Computed properties of Na2HgF4 (C2/m)

The starting structure is a calculated one from the Alexandria database (agm003446605).

HSE06: hybrid DFT (VASP), gave the structure
r2SCAN: meta-GGA DFT (VASP), relaxed for itself
SevenNet-0: machine-learned potential, relaxed for itself
PBEsol: plane-wave DFT (VASP), relaxed for itself

Computing times, on virtual CPUs of a shared Intel Xeon server
Method | k-points | One run
HSE06 (VASP) | 4×3×4 | 6.9 min on 8 CPUs
PBEsol (VASP) | 7×5×7 | 3.8 min on 1 CPU
r2SCAN (VASP) | 7×5×7 | 4.2 min on 2 CPUs
HSEsol (VASP) | 4×3×4 | 2.9 min on 16 CPUs
SevenNet-0 | n/a | under 1 s on 1 CPU
One run is the wall time to compute the 7-atom cell from scratch, at fixed geometry with those k-points, plus any analysis of its bands, orbitals and charges, which differs between methods. Semilocal runs correct the energies, forces and stresses of HSE06 (VASP) for a coarse k-mesh, and a single run's time leaves them out.

Spin-orbit coupling is left out of the properties listed below, though the crystal holds Hg. The HSE06 k-mesh is coarse, which can put its gap about 0.1 eV off.

data_Na2HgF4
_symmetry_space_group_name_H-M 'C2/m'
_symmetry_Int_Tables_number 12
_cell_length_a 12.238
_cell_length_b 3.418
_cell_length_c 5.712
_cell_angle_alpha 90
_cell_angle_beta 116.75
_cell_angle_gamma 90
loop_
_atom_site_label
_atom_site_fract_x
_atom_site_fract_y
_atom_site_fract_z
F1 0.1287 0 0.8399
F2 0.6431 0 0.28
Na1 0.2891 0 0.2831
Hg1 0 0 0

Na has 6 F at 2.25 to 2.47 Å; Hg has 6 F at 2.15 to 2.45 Å.

Band gap (eV): HSE06 gives 4.31, r2SCAN gives 2.96, PBEsol gives 2.41
Formation energy (eV/atom): HSE06 gives −2.245, r2SCAN gives −2.365, SevenNet-0 gives −2.142, PBEsol gives −2.147
Volume per atom (Å³): HSE06 gives 15.24, r2SCAN gives 14.75, SevenNet-0 gives 15.68, PBEsol gives 15.02
Mean static permittivity: PBEsol gives 6.9
Bulk modulus (GPa): SevenNet-0 gives 39, PBEsol gives 45
Harmonic-mean electron mass (m_e): r2SCAN gives 0.732, PBEsol gives 0.698
Mean electronic permittivity: PBEsol gives 2.38
Shear modulus (GPa): SevenNet-0 gives 11, PBEsol gives 15

In HSE06 the gap is indirect.

At 0 K, PBEsol finds no imaginary vibration at the zone centre.